Be2PbS3 (P-3m1)

Be2PbS3 was derived from Mg2PbS3 (P-3m1) by replacing Mg by Be.

How was it computed?
We optimised the atoms and lattice with plane-wave r2SCAN in VASP, keeping the symmetry. For comparison we relaxed it with PBEsol (GPAW) and the machine-learned potential MACE-MPA-0.

Computing times, on virtual CPUs of a shared Intel Xeon server
Method | k-points | One run
r2SCAN (VASP) | 11×11×4 | not given
PBEsol (GPAW) | 11×11×4 | 56 s on 2 CPUs
SCAN (VASP) | 11×11×4 | not given
HSE06 (VASP) | 10×10×4 | not given
MACE-MPA-0 | n/a | under 1 s on 1 CPU
One run is the wall time to compute the 6-atom cell from scratch, at fixed geometry with those k-points, plus any analysis of its bands, orbitals and charges, which differs between methods. HSE06 (VASP) takes its exact exchange from every second k-point along each axis.

A machine-learned potential finds that this structure, once disturbed, distorts and gains at least 343 meV per atom. The formation energy's elemental references include the S8 molecule. The density of states is a broadened average over interpolated bands, and can be 20% or more from the value at the Fermi level itself.

Where are the atoms?
The crystal is trigonal (P-3m1). Its primitive cell in fractional coordinates:
a, b, c = 3.495, 3.495, 9.318 Å; α, β, γ = 90°, 90°, 120°
Be 0.3333 0.6667 0.3518
Be 0.6667 0.3333 0.6482
S 0 0 0.5
S 0.3333 0.6667 0.7691
S 0.6667 0.3333 0.2309
Pb 0 0 0

What does the calculation predict?
Formation energy (eV/atom): r2SCAN gives −0.483, PBEsol gives −0.484, MACE-MPA-0 gives −0.364
Volume per atom (Å³): r2SCAN gives 16.43, PBEsol gives 15.91, MACE-MPA-0 gives 16.40
Density of states at E_F (states/eV per atom): r2SCAN gives 0.07, PBEsol gives 0.12

It has no band gap in r2SCAN, and the states at the Fermi level are mainly S p and Pb p. It has none in HSE06 either.

What is known of its stability?
At 0 K, MACE-MPA-0 finds it unstable, with imaginary vibration at the zone centre (down to 292i cm⁻¹).